Relaxed structures: HfTiN2

One point defect at a time was put into HfTiN2: Ti-on-Hf antisite; N interstitial; H interstitial. The perfect cell has 36 atoms. Its lattice was held, and the atoms relaxed.

A neutral Ti-on-Hf antisite in HfTiN2 (P-6m2), 36-atom cell, relaxed in PBEsol (VASP):
{"group": "R3m", "cell": {"a": 9.083, "c": 15.663}, "sites": [["Hf", "3a", 0, 0, 0.2222], ["Hf", "3a", 0, 0, 0.5557], ["Hf", "18c", 0.0003, 0.3313, 0.8889], ["N", "9b", 0.1091, 0.2181, 0.9744], ["N", "9b", 0.1092, 0.2183, 0.8034], ["N", "9b", 0.1105, 0.5552, 0.3088], ["N", "9b", 0.1107, 0.5553, 0.9752], ["N", "9b", 0.1107, 0.5554, 0.8024], ["N", "9b", 0.1108, 0.5554, 0.1359], ["Ti", "3a", 0, 0, 0.8889], ["Ti", "9b", 0.221, 0.1105, 0.0548], ["Ti", "9b", 0.2212, 0.1106, 0.7229], ["Ti", "9b", 0.2221, 0.4441, 0.0555]]}

A neutral N interstitial in HfTiN2 (P-6m2), 36-atom cell, relaxed in PBEsol (VASP):
37
Lattice="-4.5417 -2.6221 -5.2209 4.5417 -2.6221 -5.2209 0 -5.2443 5.2209" pbc="T T T"
N 0.297 -5.82 -9.035
N -0.367 -4.67 -9.035
Ti 1.484 -4.368 -7.837
Ti -0.001 -7.125 -7.687
Ti -1.646 -4.275 -7.687
N -0.017 -5.234 -6.591
Hf -0.007 -8.622 -5.312
Hf -2.946 -3.532 -5.312
Hf -1.518 -6.101 -5.207
Hf 1.505 -6.083 -5.205
Hf 0.009 -3.493 -5.205
Hf 3.031 -3.475 -5.178
N 1.507 -7.831 -3.856
N -0.009 -5.23 -3.85
N -1.504 -2.616 -3.856
N -1.564 -7.79 -3.848
N -3.003 -5.296 -3.848
N 3.014 -5.255 -3.833
N 1.481 -2.599 -3.833
Ti -3.028 -6.973 -2.579
Ti 0 -6.963 -2.583
Ti 3.009 -6.997 -2.577
Ti -1.506 -4.356 -2.583
Ti 1.489 -4.365 -2.582
Ti -0.031 -1.733 -2.577
N 1.511 -7.854 -1.328
N -1.48 -7.791 -1.34
N -2.963 -5.223 -1.34
N -0.003 -5.227 -1.324
N 2.949 -5.244 -1.331
N 1.457 -2.661 -1.331
N -1.522 -2.602 -1.328
Hf -1.517 -6.101 0.034
Hf 1.496 -6.108 0.038
Hf -0.017 -3.487 0.038
N -0.012 -5.231 1.402
N -0.005 -5.228 3.949

A neutral H interstitial in HfTiN2 (P-6m2), 36-atom cell, relaxed in PBEsol (VASP):
{"group": "R3m", "cell": {"a": 9.083, "c": 15.663}, "sites": [["H", "3a", 0, 0, 0.7763], ["Hf", "9b", 0.1094, 0.5547, 0.4433], ["Hf", "9b", 0.111, 0.222, 0.4435], ["Hf", "9b", 0.1111, 0.2221, 0.1098], ["N", "9b", 0.221, 0.4421, 0.3559], ["N", "9b", 0.2212, 0.4423, 0.5306], ["N", "9b", 0.2215, 0.443, 0.1961], ["N", "9b", 0.2217, 0.4433, 0.6902], ["N", "9b", 0.2217, 0.1108, 0.1967], ["N", "9b", 0.222, 0.111, 0.3569], ["Ti", "3a", 0, 0, 0.2764], ["Ti", "3a", 0, 0, 0.6067], ["Ti", "3a", 0, 0, 0.9466], ["Ti", "18c", 0.0003, 0.333, 0.2766]]}
